VTaC (R3m)

VTaC was derived from TiTaC (R3m; itself made from Ti2C by substitution) by replacing Ti by V.

Structure relaxed by r2SCAN in our DFT code. Relaxed separately: the hybrid HSE06 (our DFT code).

Computing times, on virtual CPUs of a shared AMD EPYC server
Method | k-points | One run
r2SCAN (our DFT code) | 14×14×14 | 50 s on 1 CPU
mBEEF (VASP) | 14×14×14 | not given
SCAN (GPAW) | 14×14×14 | not given
HSE06 (our DFT code) | 11×11×11 | 44 s on 4 CPUs
RPA@r2SCAN (VASP) | n/a | not given
PBEsol+DMFT (w2dynamics) | 20×20×20 | not given
One run is the wall time to compute the 3-atom cell from scratch, at fixed geometry with those k-points, plus any analysis of its bands, orbitals and charges, which differs between methods. The RPA's time for a cell covers about twenty starts of its program, on the primitive cell and several k-meshes, which count as one run. DMFT's k-points and times are for primitive cells, which can have fewer atoms, and one run covers its bands and all the iterations of its loop.

A machine-learned potential finds that this structure, once disturbed, distorts and gains at least 68 meV per atom. The formation energy's elemental references include diamond-cubic C. The plasma energy is the unscreened one, from the bands' slopes on the Fermi surface, which was sampled on a fine grid of its own, and not on the k-mesh. It is not the plasmon's energy, which is shifted by transitions between bands. Among metals that have been measured, Drude fits to optical data mostly come within 10% of such values for simple and noble metals. They are up to about 40% lower for transition metals and their compounds, and lower still for strongly correlated ones. The mean over directions is a root mean square. Spin-orbit coupling can matter with Ta: in tests on metals with 5d elements, it lowered the plasma energy by 5% typically and 17% at most. The product ρλ of resistivity and mean free path follows from the Fermi surface alone, which was sampled on a fine grid of its own, and not on the k-mesh. It assumes one mean free path λ for all electrons, and gives neither ρ nor λ by itself. The smaller it is, the less resistivity a thin film's or wire's surfaces add. As a guide to real films it is rough: among metals that have been measured, fits to resistivity against thickness match it for some, and are larger for most, at times tenfold. The mean over directions is a harmonic one. Spin-orbit coupling can matter with Ta: in tests on W and Pt, it raised ρλ by 10 to 25%. HSE06 tends to make a metal's bands too wide and its moments too large, so a GGA is often nearer to measurement.

Property | Method and value
Formation energy (eV/atom) | r2SCAN gives −0.509, HSE06 gives −0.531
Volume per atom (Å³) | r2SCAN gives 12.48, HSE06 gives 12.33
Drude plasma energy (mean over directions), in eV | r2SCAN gives 3.27
Resistivity times mean free path, ρλ (mean over directions), in 10⁻¹⁶ Ω m² | r2SCAN gives 13.9

It has no band gap in r2SCAN, and the states at the Fermi level are mainly V d and Ta d. It has none in HSE06 either. Dynamical mean-field theory (PBEsol+DMFT in w2dynamics; U = 4.9 eV and J = 0.64 eV on V d) describes the paramagnet at 600 K. Such results depend on U and J. The paramagnet is a Fermi liquid. It has a mass enhancement of 1.2 and no large unscreened d moment.

At 0 K, r2SCAN finds no imaginary vibration at the zone centre, though PBEsol in our DFT code finds it unstable against strain. The RPA's numerical error is about 5 meV per atom in a crystal with a clear gap and 15 in one without, or at times three times that, so it doesn't resolve smaller differences. In RPA@r2SCAN (VASP), at the r2SCAN geometry, this crystal's formation energy from the elements is −0.462 eV/atom.

The crystal is trigonal, R3m (No. 160, hexagonal axes), with a = 3.041 Å, c = 14.029 Å. Its sites are C 3a (0, 0, 0.4930); V 3a (0, 0, 0.7556); Ta 3a (0, 0, 0.2514).